Relaxed structures: BaCa2MgSi2O8

In BaCa2MgSi2O8, every Mg atom was replaced by Cu, Zn or Cd. Each began in the structure of BaCa2MgSi2O8, and the atoms and the lattice relaxed within its symmetry.

BaCa2MgSi2O8 (P-3m1), unstable to distortion according to a learned potential, relaxed in r2SCAN (VASP):
{"group": "P-3m1", "cell": {"a": 5.43, "c": 6.784}, "sites": [["Ba", "1a", 0, 0, 0], ["Ca", "2d", "1/3", "2/3", 0.3452], ["Mg", "1b", 0, 0, 0.5], ["O", "2d", "1/3", "2/3", 0.0141], ["O", "6i", 0.1751, 0.3502, 0.6766], ["Si", "2d", "1/3", "2/3", 0.7771]]}

BaCa2MgSi2O8 (P-3m1), unstable to distortion according to a learned potential, relaxed in PBEsol (VASP):
{"group": "P-3m1", "cell": {"a": 5.423, "c": 6.752}, "sites": [["Ba", "1a", 0, 0, 0], ["Ca", "2d", "1/3", "2/3", 0.3468], ["Mg", "1b", 0, 0, 0.5], ["O", "2d", "1/3", "2/3", 0.019], ["O", "6i", 0.1744, 0.3488, 0.6777], ["Si", "2d", "1/3", "2/3", 0.7797]]}

BaCa2CuSi2O8 (P-3m1), spin-polarized, unstable to distortion according to a learned potential, relaxed in PBEsol (VASP):
{"group": "P-3m1", "cell": {"a": 5.426, "c": 6.751}, "sites": [["Ba", "1a", 0, 0, 0], ["Ca", "2d", "1/3", "2/3", 0.3498], ["Cu", "1b", 0, 0, 0.5], ["O", "2d", "1/3", "2/3", 0.0211], ["O", "6i", 0.1745, 0.349, 0.6796], ["Si", "2d", "1/3", "2/3", 0.7821]]}

BaCa2ZnSi2O8 (P-3m1), unstable to distortion according to a learned potential, relaxed in PBEsol (VASP):
{"group": "P-3m1", "cell": {"a": 5.448, "c": 6.762}, "sites": [["Ba", "1a", 0, 0, 0], ["Ca", "2d", "1/3", "2/3", 0.348], ["O", "2d", "1/3", "2/3", 0.0213], ["O", "6i", 0.175, 0.3501, 0.6809], ["Si", "2d", "1/3", "2/3", 0.7824], ["Zn", "1b", 0, 0, 0.5]]}

BaCa2CdSi2O8 (P-3m1), unstable to distortion according to a learned potential, relaxed in PBEsol (VASP):
{"group": "P-3m1", "cell": {"a": 5.628, "c": 6.879}, "sites": [["Ba", "1a", 0, 0, 0], ["Ca", "2d", "1/3", "2/3", 0.3414], ["Cd", "1b", 0, 0, 0.5], ["O", "2d", "1/3", "2/3", 0.0272], ["O", "6i", 0.1795, 0.359, 0.6952], ["Si", "2d", "1/3", "2/3", 0.792]]}

BaCa2CdSi2O8 (P-3m1), held on the lattice of BaCa2MgSi2O8, relaxed in r2SCAN (VASP):
{"group": "P-3m1", "cell": {"a": 5.43, "c": 6.784}, "sites": [["Ba", "1a", 0, 0, 0], ["Ca", "2d", "1/3", "2/3", 0.3525], ["Cd", "1b", 0, 0, 0.5], ["O", "2d", "1/3", "2/3", 0.0329], ["O", "6i", 0.1787, 0.3573, 0.696], ["Si", "2d", "1/3", "2/3", 0.798]]}

BaCa2CdSi2O8 (P-3m1), held on the lattice of BaCa2MgSi2O8, relaxed in PBEsol (VASP):
{"group": "P-3m1", "cell": {"a": 5.423, "c": 6.752}, "sites": [["Ba", "1a", 0, 0, 0], ["Ca", "2d", "1/3", "2/3", 0.3542], ["Cd", "1b", 0, 0, 0.5], ["O", "2d", "1/3", "2/3", 0.0373], ["O", "6i", 0.1778, 0.3555, 0.6969], ["Si", "2d", "1/3", "2/3", 0.8001]]}
